Pt4Te (P-421c)

Pt4Te was built from Pd4Se (P-421c) by replacing Pd by Pt, then replacing Se by Te.

How was it computed?
We optimised the atoms and lattice with plane-wave r2SCAN in VASP, keeping the symmetry. We then ran the hybrid HSE06 (VASP) on the result. For comparison we relaxed it with PBEsol (VASP) and the machine-learned potential PET-OMat-S.

Computing times, on virtual CPUs of a shared Intel Xeon server
Method | k-points | One run
r2SCAN (VASP) | 6×6×6 | not given
r2SCAN (GPAW) | 6×6×6 | 2.3 min on 8 CPUs
PBEsol (VASP) | 6×6×6 | not given
LAK (VASP) | 6×6×6 | not given
MS-PBEl (VASP) | 6×6×6 | not given
HSE06 (VASP) | 6×6×6 | not given
HSEsol (VASP) | 6×6×6 | not given
PET-OMat-S | n/a | under 1 s on 1 CPU
One run is the wall time to compute the 10-atom cell from scratch, at fixed geometry with those k-points, plus any analysis of its bands, orbitals and charges, which differs between methods. HSE06 (VASP) takes its exact exchange from every second k-point along each axis. HSEsol (VASP) takes its exact exchange from every second k-point along each axis.

A machine-learned potential finds that this structure, once disturbed, distorts and gains at least 24 meV per atom. HSE06 tends to make a metal's bands too wide and its moments too large, so a GGA is often nearer to measurement. The density of states is a broadened average over interpolated bands, and can be 20% or more from the value at the Fermi level itself. A review of the runs doubts the density of states, as the average over energy may be far from the value at the Fermi level itself, and can even change the other way.

What does the calculation predict?
Property | r2SCAN | HSE06 | PBEsol | PET-OMat-S
Formation energy (eV/atom) | 0.046 | n/a | 0.069 | 0.047
Volume per atom (Å³) | 17.42 | n/a | 17.04 | 17.79
Density of states at E_F (states/eV per atom) | 0.50 | 0.35 | 0.52 | n/a

It has no band gap in r2SCAN, and the states at the Fermi level are mainly Pt d. It has none in HSE06 or HSEsol either.

What is known of its stability?
At 0 K, PET-OMat-S finds it unstable, with imaginary vibration at the zone centre (down to 26i cm⁻¹). In r2SCAN it is unstable against its elements.

Where are the atoms?
The crystal is tetragonal (P-421c). Its primitive cell in extended XYZ format, in Å:
10
Lattice="5.7389 0 0 0 5.7389 0 0 0 5.2898" pbc="T T T"
Te 0 0 0
Te 2.869 2.869 2.645
Pt 0.572 1.639 2.043
Pt 1.639 5.167 3.247
Pt 5.167 4.1 2.043
Pt 4.1 0.572 3.247
Pt 3.442 1.231 0.602
Pt 4.508 3.442 4.687
Pt 2.297 4.508 0.602
Pt 1.231 2.297 4.687